Relaxed structures: Ba3Sr3P4O16

In Ba3Sr3P4O16, one O atom in 16 (site 1 of 6) was replaced by N, F or Cl. All runs used one cell of 26 atoms, in which the atoms and the lattice relaxed.

N substituting for O (site 1 of 6) in Ba3Sr3P4O16 (C2/m), 1 in 16, spin-polarized, relaxed in PBEsol (Quantum ESPRESSO):
26
Lattice="0 -5.5037 0 7.0082 2.7518 -0.0457 -2.1857 0 9.3182" pbc="T T T"
Ba 0 0 0.052
Ba 4.143 0 1
O 4.638 -2.752 1.249
O 1.85 -4.028 1.4
O 1.85 -1.476 1.4
O -0.324 -2.752 1.548
P 1.161 -2.752 1.969
P 4.882 -2.752 2.79
O -0.607 0 3.11
O 4.221 -1.484 3.41
O 4.221 1.484 3.41
O 1.293 -2.752 3.522
Sr 1.746 0 3.7
Sr -1.073 -2.752 4.661
Sr 3.101 -2.752 5.515
N 3.359 0 5.733
O 0.643 -4.234 5.867
O 0.643 -1.269 5.867
O 5.465 -2.752 6.085
P -0.04 0 6.468
P 3.621 0 7.337
O 5.156 0 7.535
O 2.989 -1.265 7.997
O 0.159 0 8.017
O 2.989 1.265 7.997
Ba 0.69 -2.752 8.291

F substituting for O (site 1 of 6) in Ba3Sr3P4O16 (C2/m), 1 in 16, relaxed in PBEsol (Quantum ESPRESSO):
26
Lattice="0 -5.4992 0 7.0467 2.7496 -0.0346 -2.1826 0 9.3903" pbc="T T T"
Ba 0.002 0 0.152
Ba 4.123 0 1.143
O 4.644 -2.75 1.245
O 1.836 -4.022 1.44
O 1.836 -1.478 1.44
O -0.34 -2.75 1.677
P 1.16 -2.75 2.044
P 4.922 -2.75 2.791
O -0.603 0 3.048
O 4.272 -1.487 3.418
O 4.272 1.487 3.418
O 1.342 -2.75 3.588
Sr 1.672 0 3.796
Sr 5.856 0 4.81
F 3.395 0 5.447
Sr 3.148 -2.75 5.56
O 0.638 -4.228 5.932
O 0.638 -1.271 5.932
O 5.508 -2.75 6.099
P -0.045 0 6.524
O 5.272 0 7.418
O 3.046 -1.329 7.808
O 3.046 1.329 7.808
P 3.832 0 7.964
O 0.125 0 8.082
Ba 0.726 -2.75 8.344

Cl substituting for O (site 1 of 6) in Ba3Sr3P4O16 (C2/m), 1 in 16, spin-polarized, relaxed in PBEsol (Quantum ESPRESSO):
26
Lattice="0 -5.4231 0 6.8941 2.7116 0.036 -2.0214 0 10.7565" pbc="T T T"
Ba 0.11 0 0.168
Ba 4.137 0 1.411
O 1.837 -4.005 1.795
O 4.852 -2.712 1.77
O 1.837 -1.418 1.795
O -0.316 -2.712 2.154
P 1.207 -2.712 2.372
P 4.911 -2.712 3.311
O -0.53 0 3.796
O 1.446 -2.712 3.937
O 4.178 -1.447 3.874
O 4.178 1.447 3.874
Sr 1.812 0 4.009
Sr -0.865 -2.712 4.948
Sr 3.089 -2.712 5.879
Cl 3.495 0 6.476
O 0.64 -4.136 6.565
O 0.64 -1.288 6.565
O 5.347 -2.712 6.659
P -0.086 0 7.104
O -0.01 0 8.668
Ba 0.765 -2.712 8.933
P 3.715 0 9.315
O 2.949 -1.269 9.806
O 2.949 1.269 9.806
O -1.723 -2.712 9.86
